Relaxed structures: Na6CS

In Na6CS, every S atom was replaced by Se or Te. Each began in the structure of Na6CS, and the atoms and the lattice relaxed within its symmetry.

Na6CSe (Pmmm), held on the lattice of Na6CS, relaxed in PBEsol (GPAW):
{"group": "Pmmm", "cell": {"a": 4.839, "b": 5.204, "c": 8.347}, "sites": [["C", "1d", 0.5, 0, 0.5], ["Na", "1e", 0, 0.5, 0], ["Na", "1h", 0.5, 0.5, 0.5], ["Na", "2q", 0, 0, 0.3524], ["Na", "2s", 0.5, 0, 0.1961], ["Se", "1a", 0, 0, 0]]}
